Crystal record: PdReS4 (P2/m)

PdReS4 was modelled from PtMoSe4 (P2/m; itself made from PtSe2 by substitution) by replacing Mo by Re, then replacing Se by S, then replacing Pt by Pd.

Method
rev-vdW-DF2: plane-wave DFT (VASP), gave the structure

Computing times, on virtual CPUs of a shared server
Method | k-points | One run
rev-vdW-DF2 (VASP) | 8×12×6 | 2.7 min on 2 CPUs
r2SCAN+rVV10 (VASP) | 8×12×6 | 6.9 min on 2 CPUs
One run is the wall time to compute the 6-atom cell from scratch, at fixed geometry with those k-points, plus any analysis of its bands, orbitals and charges, which differs between methods.

A machine-learned potential finds that this structure, once disturbed, distorts and gains at least 65 meV per atom. The density of states is a broadened average over interpolated bands, and can be 20% or more from the value at the Fermi level itself. The formation energy's elemental references include the S8 molecule.

Structure
The crystal is monoclinic (P2/m). Its primitive cell in extended XYZ format, in Å:
6
Lattice="5.1087 0 -0.1626 0 3.2864 0 -0.1813 0 6.3196" pbc="T T T"
S 1.208 1.643 5.268
S 3.682 0 4.142
S 1.245 0 2.015
S 3.72 1.643 0.889
Re 0 0 0
Pd -0.091 1.643 3.16

Stability
At 0 K, local-orbital LDA in the program SIESTA finds no imaginary vibration at the zone centre.

Properties
Formation energy (eV/atom): rev-vdW-DF2 gives −0.314
Volume per atom (Å³): rev-vdW-DF2 gives 17.67
Density of states at E_F (states/eV per atom): rev-vdW-DF2 gives 0.59

It has no band gap in rev-vdW-DF2, and the states at the Fermi level are mainly Re d and S p. Local-orbital LDA in the program SIESTA disagrees on the formation energy, giving −0.457 eV/atom.